Relaxed structures: Ag

In pure Ag, a fraction x of the Ag atoms was replaced by Cu. Every composition used one cell of 8 atoms, and the atoms and the lattice relaxed.

Ag (Fm-3m), relaxed in r2SCAN+D3(BJ)-ATM (our DFT code):
{"group": "Fm-3m", "cell": {"a": 4.088}, "sites": [["Ag", "4a", 0, 0, 0]]}

Ag (Fm-3m), relaxed in WC (SIESTA):
{"group": "Fm-3m", "cell": {"a": 4.079}, "sites": [["Ag", "4a", 0, 0, 0]]}

CuAg3 (Pm-3m), relaxed in PBEsol (our DFT code):
{"group": "Pm-3m", "cell": {"a": 3.949}, "sites": [["Ag", "3c", 0, 0.5, 0.5], ["Cu", "1a", 0, 0, 0]]}

CuAg3 (Pm-3m), relaxed in LDA (VASP):
{"group": "Pm-3m", "cell": {"a": 3.903}, "sites": [["Ag", "3c", 0, 0.5, 0.5], ["Cu", "1a", 0, 0, 0]]}

CuAg3 (Pm-3m), relaxed in r2SCAN+D3(BJ)-ATM (our DFT code):
{"group": "Pm-3m", "cell": {"a": 3.977}, "sites": [["Ag", "3c", 0, 0.5, 0.5], ["Cu", "1a", 0, 0, 0]]}

Cu5Ag3 (I4/mmm), relaxed in PBEsol (our DFT code):
{"group": "I4/mmm", "cell": {"a": 5.388, "c": 7.401}, "sites": [["Ag", "2b", 0, 0, 0.5], ["Ag", "4c", 0, 0.5, 0], ["Cu", "2a", 0, 0, 0], ["Cu", "8f", 0.25, 0.25, 0.25]]}

Cu5Ag3 (I4/mmm), relaxed in LDA (VASP):
{"group": "I4/mmm", "cell": {"a": 5.329, "c": 7.316}, "sites": [["Ag", "2b", 0, 0, 0.5], ["Ag", "4c", 0, 0.5, 0], ["Cu", "2a", 0, 0, 0], ["Cu", "8f", 0.25, 0.25, 0.25]]}

Cu5Ag3 (I4/mmm), relaxed in r2SCAN+D3(BJ)-ATM (our DFT code):
{"group": "I4/mmm", "cell": {"a": 5.43, "c": 7.376}, "sites": [["Ag", "2b", 0, 0, 0.5], ["Ag", "4c", 0, 0.5, 0], ["Cu", "2a", 0, 0, 0], ["Cu", "8f", 0.25, 0.25, 0.25]]}

Cu5Ag3 (I4/mmm), relaxed in WC (SIESTA):
{"group": "I4/mmm", "cell": {"a": 5.414, "c": 7.412}, "sites": [["Ag", "2b", 0, 0, 0.5], ["Ag", "4c", 0, 0.5, 0], ["Cu", "2a", 0, 0, 0], ["Cu", "8f", 0.25, 0.25, 0.25]]}

Cu3Ag (Pm-3m), relaxed in LDA (VASP):
{"group": "Pm-3m", "cell": {"a": 3.665}, "sites": [["Ag", "1a", 0, 0, 0], ["Cu", "3c", 0, 0.5, 0.5]]}

Cu3Ag (Pm-3m), relaxed in r2SCAN+D3(BJ)-ATM (our DFT code):
{"group": "Pm-3m", "cell": {"a": 3.715}, "sites": [["Ag", "1a", 0, 0, 0], ["Cu", "3c", 0, 0.5, 0.5]]}

Cu (Fm-3m), relaxed in r2SCAN+D3(BJ)-ATM (our DFT code):
{"group": "Fm-3m", "cell": {"a": 3.563}, "sites": [["Cu", "4a", 0, 0, 0]]}
